Relaxed structures: BePtO3

In BePtO3 at 4 GPa, every O atom was replaced by S or Se. Each began in the structure of BePtO3, and the atoms and the lattice relaxed at 4 GPa within its symmetry.

BePtS3 (Cmcm), at 4 GPa, relaxed in PBE (Quantum ESPRESSO):
{"group": "Cmcm", "cell": {"a": 3.567, "b": 10.904, "c": 9.083}, "sites": [["Be", "4c", 0, 0.4649, 0.25], ["Pt", "4a", 0, 0, 0], ["S", "4c", 0, 0.085, 0.25], ["S", "8f", 0, 0.3634, 0.0607]]}

BePtS3 (Cmcm), at 4 GPa, relaxed in r2SCAN+rVV10 (VASP):
{"group": "Cmcm", "cell": {"a": 3.542, "b": 10.759, "c": 9.021}, "sites": [["Be", "4c", 0, 0.4633, 0.25], ["Pt", "4a", 0, 0, 0], ["S", "4c", 0, 0.0865, 0.25], ["S", "8f", 0, 0.3616, 0.06]]}

BePtSe3 (Cmcm), at 4 GPa, relaxed in PBE (Quantum ESPRESSO):
{"group": "Cmcm", "cell": {"a": 3.729, "b": 11.277, "c": 9.552}, "sites": [["Be", "4c", 0, 0.4678, 0.25], ["Pt", "4a", 0, 0, 0], ["Se", "4c", 0, 0.09, 0.25], ["Se", "8f", 0, 0.3597, 0.0593]]}

BePtSe3 (Cmcm), at 4 GPa, relaxed in r2SCAN+rVV10 (VASP):
{"group": "Cmcm", "cell": {"a": 3.7, "b": 11.208, "c": 9.484}, "sites": [["Be", "4c", 0, 0.466, 0.25], ["Pt", "4a", 0, 0, 0], ["Se", "4c", 0, 0.0904, 0.25], ["Se", "8f", 0, 0.3589, 0.0589]]}
